Relaxed structures: Mg2CdZnTe4

In Mg2CdZnTe4, every Cd atom was replaced by Hg or Pb. Each began in the structure of Mg2CdZnTe4, and the atoms and the lattice relaxed within its symmetry.

Mg2CdZnTe4 (Cm), relaxed in vdW-DF-cx (SIESTA):
{"group": "Cm", "cell": {"a": 16.828, "b": 4.538, "c": 7.857, "beta": 117.82}, "sites": [["Cd", "2a", 0.4971, 0.5, 0.3307], ["Mg", "2a", 0.0049, 0.5, 0.8369], ["Mg", "2a", 0.2492, 0.5, 0.4175], ["Te", "2a", 0.1877, 0, 0.5311], ["Te", "2a", 0.1941, 0.5, 0.0178], ["Te", "2a", 0.4305, 0, 0.0916], ["Te", "2a", 0.437, 0.5, 0.6095], ["Zn", "2a", 0.2496, 0, 0.9149]]}

Mg2HgZnTe4 (Cm), relaxed in vdW-DF-cx (SIESTA):
{"group": "Cm", "cell": {"a": 16.833, "b": 4.551, "c": 7.836, "beta": 117.63}, "sites": [["Hg", "2a", 0.4947, 0.5, 0.6612], ["Mg", "2a", 0.0075, 0.5, 0.1754], ["Mg", "2a", 0.2499, 0.5, 0.079], ["Te", "2a", 0.186, 0, 0.8443], ["Te", "2a", 0.1959, 0.5, 0.3724], ["Te", "2a", 0.4296, 0, 0.7707], ["Te", "2a", 0.4376, 0.5, 0.2609], ["Zn", "2a", 0.2488, 0, 0.5862]]}

Mg2PbZnTe4 (Cm), relaxed in vdW-DF-cx (SIESTA) (doubtful: this method may have relaxed the cell to another structure than the given one):
{"group": "Cm", "cell": {"a": 15.628, "b": 4.531, "c": 7.216, "beta": 98.84}, "sites": [["Mg", "2a", 0.0183, 0.5, 0.1526], ["Mg", "2a", 0.2076, 0, 0.6198], ["Pb", "2a", 0.4618, 0.5, 0.7238], ["Te", "2a", 0.047, 0, 0.3703], ["Te", "2a", 0.1178, 0.5, 0.8555], ["Te", "2a", 0.2827, 0.5, 0.4639], ["Te", "2a", 0.3423, 0, 0.9659], ["Zn", "2a", 0.2724, 0.5, 0.0982]]}

Mg2PbZnTe4 (Cm), held on the lattice of Mg2CdZnTe4, relaxed in PBEsol (GPAW):
{"group": "Cm", "cell": {"a": 16.623, "b": 4.478, "c": 7.773, "beta": 117.7}, "sites": [["Mg", "2a", 0.2631, 0.5, 0.1192], ["Mg", "2a", 0.4625, 0, 0.1145], ["Pb", "2a", 0.0308, 0, 0.7378], ["Te", "2a", 0.1651, 0.5, 0.3286], ["Te", "2a", 0.2418, 0, 0.8906], ["Te", "2a", 0.4083, 0, 0.7175], ["Te", "2a", 0.4512, 0.5, 0.3078], ["Zn", "2a", 0.2272, 0, 0.5341]]}

Mg2PbZnTe4 (Cm), held on the lattice of Mg2CdZnTe4, relaxed in vdW-DF-cx (SIESTA):
{"group": "Cm", "cell": {"a": 16.831, "b": 4.538, "c": 7.857, "beta": 117.82}, "sites": [["Mg", "2a", 0.2669, 0.5, 0.4062], ["Mg", "2a", 0.4583, 0, 0.8093], ["Pb", "2a", 0.0325, 0, 0.3195], ["Te", "2a", 0.1625, 0.5, 0.0037], ["Te", "2a", 0.2428, 0, 0.5903], ["Te", "2a", 0.4076, 0, 0.1046], ["Te", "2a", 0.455, 0.5, 0.5988], ["Zn", "2a", 0.2243, 0, 0.9177]]}
